Relaxed structures: MgZn2O3

In MgZn2O3, every O atom was replaced by S, Se or Te. Each began in the structure of MgZn2O3, and the atoms and the lattice relaxed within its symmetry.

MgZn2S3 (P3m1), relaxed in PBE (VASP):
{"group": "P3m1", "cell": {"a": 3.909, "c": 19.194}, "sites": [["Mg", "1b", "1/3", "2/3", 0.0024], ["Mg", "1b", "1/3", "2/3", 0.6653], ["S", "1b", "1/3", "2/3", 0.1313], ["S", "1b", "1/3", "2/3", 0.4576], ["S", "1b", "1/3", "2/3", 0.7942], ["S", "1c", "2/3", "1/3", 0.2947], ["S", "1c", "2/3", "1/3", 0.6202], ["S", "1c", "2/3", "1/3", 0.9573], ["Zn", "1b", "1/3", "2/3", 0.3343], ["Zn", "1c", "2/3", "1/3", 0.1715], ["Zn", "1c", "2/3", "1/3", 0.4972], ["Zn", "1c", "2/3", "1/3", 0.8345]]}

MgZn2Te3 (P3m1), relaxed in PBE (VASP):
{"group": "P3m1", "cell": {"a": 4.433, "c": 21.989}, "sites": [["Mg", "1b", "1/3", "2/3", 0.0039], ["Mg", "1b", "1/3", "2/3", 0.6659], ["Te", "1b", "1/3", "2/3", 0.1325], ["Te", "1b", "1/3", "2/3", 0.4567], ["Te", "1b", "1/3", "2/3", 0.7945], ["Te", "1c", "2/3", "1/3", 0.2948], ["Te", "1c", "2/3", "1/3", 0.6182], ["Te", "1c", "2/3", "1/3", 0.9564], ["Zn", "1b", "1/3", "2/3", 0.3344], ["Zn", "1c", "2/3", "1/3", 0.1726], ["Zn", "1c", "2/3", "1/3", 0.4962], ["Zn", "1c", "2/3", "1/3", 0.8345]]}
